Relaxed structures: La2Pd3AuP4

In La2Pd3AuP4, one P atom in 12 (site 2 of 3) was replaced by As, Se or Te. All runs used one cell of 30 atoms, in which the atoms and the lattice relaxed.

La2Pd3AuP4 (C222), relaxed in r2SCAN:
{"group": "C222", "cell": {"a": 6.194, "b": 6.197, "c": 9.608}, "sites": [["Au", "2b", 0, 0.5, 0], ["La", "4k", 0.25, 0.25, 0.7426], ["P", "2c", 0, 0.5, 0.5], ["P", "2d", 0, 0, 0.5], ["P", "4k", 0.25, 0.25, 0.1385], ["Pd", "2a", 0, 0, 0], ["Pd", "4k", 0.25, 0.25, 0.391]]}

La2Pd3AuP4 (C222), relaxed in PBEsol:
{"group": "C222", "cell": {"a": 6.116, "b": 6.118, "c": 9.531}, "sites": [["Au", "2b", 0, 0.5, 0], ["La", "4k", 0.25, 0.25, 0.7421], ["P", "2c", 0, 0.5, 0.5], ["P", "2d", 0, 0, 0.5], ["P", "4k", 0.25, 0.25, 0.1378], ["Pd", "2a", 0, 0, 0], ["Pd", "4k", 0.25, 0.25, 0.3889]]}

As substituting for P (site 2 of 3) in La2Pd3AuP4 (C222), 1 in 12, relaxed in r2SCAN:
{"group": "C222", "cell": {"a": 6.215, "b": 18.634, "c": 9.626}, "sites": [["As", "2d", 0, 0, 0.5], ["Au", "2b", 0, 0.5, 0], ["Au", "4g", 0, 0.167, 0], ["La", "4k", 0.25, 0.25, 0.7432], ["La", "8l", 0.2494, 0.4159, 0.2557], ["P", "2c", 0, 0.5, 0.5], ["P", "4h", 0, 0.1656, 0.5], ["P", "4h", 0, 0.3317, 0.5], ["P", "4k", 0.25, 0.25, 0.1391], ["P", "8l", 0.2489, 0.4164, 0.8631], ["Pd", "2a", 0, 0, 0], ["Pd", "4g", 0, 0.3326, 0], ["Pd", "4k", 0.25, 0.25, 0.3916], ["Pd", "8l", 0.2412, 0.4143, 0.6124]]}

As substituting for P (site 2 of 3) in La2Pd3AuP4 (C222), 1 in 12, relaxed in PBEsol:
{"group": "C222", "cell": {"a": 6.135, "b": 18.4, "c": 9.551}, "sites": [["As", "2d", 0, 0, 0.5], ["Au", "2b", 0, 0.5, 0], ["Au", "4g", 0, 0.167, 0], ["La", "4k", 0.25, 0.25, 0.7428], ["La", "8l", 0.2496, 0.4159, 0.2562], ["P", "2c", 0, 0.5, 0.5], ["P", "4h", 0, 0.1657, 0.5], ["P", "4h", 0, 0.3317, 0.5], ["P", "4k", 0.25, 0.25, 0.1384], ["P", "8l", 0.2491, 0.4164, 0.8638], ["Pd", "2a", 0, 0, 0], ["Pd", "4g", 0, 0.3327, 0], ["Pd", "4k", 0.25, 0.25, 0.3893], ["Pd", "8l", 0.2413, 0.4143, 0.6145]]}

Se substituting for P (site 2 of 3) in La2Pd3AuP4 (C222), 1 in 12, relaxed in r2SCAN:
{"group": "C222", "cell": {"a": 6.245, "b": 18.744, "c": 9.571}, "sites": [["Au", "2b", 0, 0.5, 0], ["Au", "4g", 0, 0.1664, 0], ["La", "4k", 0.25, 0.25, 0.7441], ["La", "8l", 0.2482, 0.4154, 0.2555], ["P", "2c", 0, 0.5, 0.5], ["P", "4h", 0, 0.1673, 0.5], ["P", "4h", 0, 0.331, 0.5], ["P", "4k", 0.25, 0.25, 0.138], ["P", "8l", 0.2486, 0.4165, 0.8637], ["Pd", "2a", 0, 0, 0], ["Pd", "4g", 0, 0.3322, 0], ["Pd", "4k", 0.25, 0.25, 0.3913], ["Pd", "8l", 0.2382, 0.4128, 0.612], ["Se", "2d", 0, 0, 0.5]]}

Se substituting for P (site 2 of 3) in La2Pd3AuP4 (C222), 1 in 12, relaxed in PBEsol:
{"group": "C222", "cell": {"a": 6.158, "b": 18.494, "c": 9.507}, "sites": [["Au", "2b", 0, 0.5, 0], ["Au", "4g", 0, 0.1666, 0], ["La", "4k", 0.25, 0.25, 0.7432], ["La", "8l", 0.2486, 0.4155, 0.256], ["P", "2c", 0, 0.5, 0.5], ["P", "4h", 0, 0.1672, 0.5], ["P", "4h", 0, 0.3312, 0.5], ["P", "4k", 0.25, 0.25, 0.1374], ["P", "8l", 0.2488, 0.4165, 0.8645], ["Pd", "2a", 0, 0, 0], ["Pd", "4g", 0, 0.3325, 0], ["Pd", "4k", 0.25, 0.25, 0.3889], ["Pd", "8l", 0.2393, 0.4132, 0.6144], ["Se", "2d", 0, 0, 0.5]]}

Te substituting for P (site 2 of 3) in La2Pd3AuP4 (C222), 1 in 12, relaxed in r2SCAN:
{"group": "C222", "cell": {"a": 6.266, "b": 18.863, "c": 9.617}, "sites": [["Au", "2b", 0, 0.5, 0], ["Au", "4g", 0, 0.1678, 0], ["La", "4k", 0.25, 0.25, 0.7443], ["La", "8l", 0.2446, 0.4135, 0.2501], ["P", "2c", 0, 0.5, 0.5], ["P", "4h", 0, 0.1675, 0.5], ["P", "4h", 0, 0.3298, 0.5], ["P", "4k", 0.25, 0.25, 0.1392], ["P", "8l", 0.2481, 0.4157, 0.8666], ["Pd", "2a", 0, 0, 0], ["Pd", "4g", 0, 0.3304, 0], ["Pd", "4k", 0.25, 0.25, 0.3916], ["Pd", "8l", 0.2323, 0.4105, 0.6163], ["Te", "2d", 0, 0, 0.5]]}

Te substituting for P (site 2 of 3) in La2Pd3AuP4 (C222), 1 in 12, relaxed in PBEsol:
{"group": "C222", "cell": {"a": 6.186, "b": 18.607, "c": 9.542}, "sites": [["Au", "2b", 0, 0.5, 0], ["Au", "4g", 0, 0.1678, 0], ["La", "4k", 0.25, 0.25, 0.7439], ["La", "8l", 0.2456, 0.4138, 0.2512], ["P", "2c", 0, 0.5, 0.5], ["P", "4h", 0, 0.1674, 0.5], ["P", "4h", 0, 0.3298, 0.5], ["P", "4k", 0.25, 0.25, 0.1382], ["P", "8l", 0.2486, 0.4159, 0.8673], ["Pd", "2a", 0, 0, 0], ["Pd", "4g", 0, 0.3312, 0], ["Pd", "4k", 0.25, 0.25, 0.3889], ["Pd", "8l", 0.2326, 0.4108, 0.6185], ["Te", "2d", 0, 0, 0.5]]}
